Relaxed structures: FePt2

Films of FePt2 with (001) faces were cut to different thicknesses. Each has the bulk's composition, and bare surfaces. The in-plane lattice was held at the bulk's, and all atoms relaxed.

FePt2 (I41/amd), spin-polarized, relaxed in PBEsol:
{"group": "I4_1/amd", "origin": 2, "cell": {"a": 3.828, "c": 22.967}, "sites": [["Fe", "8e", 0, 0.25, 0.29], ["Pt", "8e", 0, 0.25, 0.1239], ["Pt", "8e", 0, 0.25, 0.7902]]}

The (001) surface of FePt2 (I41/amd), 5.7 Å film, spin-polarized, relaxed in PBEsol:
6
Lattice="3.8281 0 0 0 3.8281 0 0 0 16.905" pbc="T T F"
Pt 1.914 0 6.522
Fe 0 1.914 6.549
Pt 0 0 8.452
Pt 1.914 1.914 8.453
Pt 1.914 0 10.383
Fe 0 1.914 10.356

The (001) surface of FePt2 (I41/amd), 5.7 Å film, spin-polarized, relaxed in r2SCAN:
6
Lattice="3.8595 0 0 0 3.8595 0 0 0 16.905" pbc="T T F"
Pt 1.93 0 6.512
Fe 0 1.93 6.524
Pt 0 0 8.452
Pt 1.93 1.93 8.452
Pt 1.93 0 10.393
Fe 0 1.93 10.381

The (001) surface of FePt2 (I41/amd), 11.5 Å film, spin-polarized, relaxed in PBEsol:
12
Lattice="3.8281 0 0 0 3.8281 0 0 0 22.6468" pbc="T T F"
Pt 1.914 0 6.526
Fe 0 1.914 6.556
Pt 1.914 1.914 8.426
Pt 0 0 8.456
Pt 1.914 0 10.4
Fe 0 1.914 10.413
Pt 0 0 12.247
Fe 1.914 1.914 12.233
Pt 1.914 0 14.19
Pt 0 1.914 14.221
Pt 0 0 16.121
Fe 1.914 1.914 16.091

The (001) surface of FePt2 (I41/amd), 17.2 Å film, spin-polarized, relaxed in PBEsol:
18
Lattice="3.8281 0 0 0 3.8281 0 0 0 28.3886" pbc="T T F"
Pt 1.914 0 6.522
Fe 0 1.914 6.553
Pt 1.914 1.914 8.424
Pt 0 0 8.454
Pt 1.914 0 10.397
Fe 0 1.914 10.41
Pt 0 0 12.245
Fe 1.914 1.914 12.239
Pt 1.914 0 14.167
Pt 0 1.914 14.222
Pt 0 0 16.143
Fe 1.914 1.914 16.149
Fe 1.914 0 17.978
Pt 0 1.914 17.991
Pt 0 0 19.935
Pt 1.914 1.914 19.965
Fe 1.914 0 21.835
Pt 0 1.914 21.867

The (001) surface of FePt2 (I41/amd), 17.2 Å film, spin-polarized, relaxed in r2SCAN:
18
Lattice="3.8595 0 0 0 3.8595 0 0 0 28.3886" pbc="T T F"
Pt 1.93 0 6.442
Fe 0 1.93 6.453
Pt 0 0 8.387
Pt 1.93 1.93 8.354
Pt 1.93 0 10.347
Fe 0 1.93 10.335
Pt 0 0 12.223
Fe 1.93 1.93 12.237
Pt 1.93 0 14.164
Pt 0 1.93 14.225
Pt 0 0 16.165
Fe 1.93 1.93 16.152
Pt 0 1.93 18.042
Fe 1.93 0 18.054
Pt 0 0 20.002
Pt 1.93 1.93 20.034
Fe 1.93 0 21.935
Pt 0 1.93 21.946

The (001) surface of FePt2 (I41/amd), 23.0 Å film, spin-polarized, relaxed in PBEsol:
24
Lattice="3.8281 0 0 0 3.8281 0 0 0 34.1304" pbc="T T F"
Pt 1.914 0 6.523
Fe 0 1.914 6.556
Pt 1.914 1.914 8.426
Pt 0 0 8.454
Pt 1.914 0 10.398
Fe 0 1.914 10.411
Pt 0 0 12.245
Fe 1.914 1.914 12.242
Pt 1.914 0 14.167
Pt 0 1.914 14.222
Pt 0 0 16.142
Fe 1.914 1.914 16.15
Fe 1.914 0 17.98
Pt 0 1.914 17.988
Pt 0 0 19.909
Pt 1.914 1.914 19.963
Fe 1.914 0 21.888
Pt 0 1.914 21.885
Fe 0 0 23.719
Pt 1.914 1.914 23.732
Pt 1.914 0 25.704
Pt 0 1.914 25.677
Fe 0 0 27.575
Pt 1.914 1.914 27.607

The (001) surface of FePt2 (I41/amd), 23.0 Å film, spin-polarized, relaxed in r2SCAN:
24
Lattice="3.8595 0 0 0 3.8595 0 0 0 34.1304" pbc="T T F"
Pt 1.93 0 6.405
Fe 0 1.93 6.416
Pt 1.93 1.93 8.316
Pt 0 0 8.35
Pt 1.93 0 10.309
Fe 0 1.93 10.297
Pt 0 0 12.188
Fe 1.93 1.93 12.197
Pt 1.93 0 14.128
Pt 0 1.93 14.187
Pt 0 0 16.127
Fe 1.93 1.93 16.112
Fe 1.93 0 18.018
Pt 0 1.93 18.003
Pt 0 0 19.943
Pt 1.93 1.93 20.003
Fe 1.93 0 21.934
Pt 0 1.93 21.943
Fe 0 0 23.833
Pt 1.93 1.93 23.821
Pt 1.93 0 25.814
Pt 0 1.93 25.78
Fe 0 0 27.715
Pt 1.93 1.93 27.725
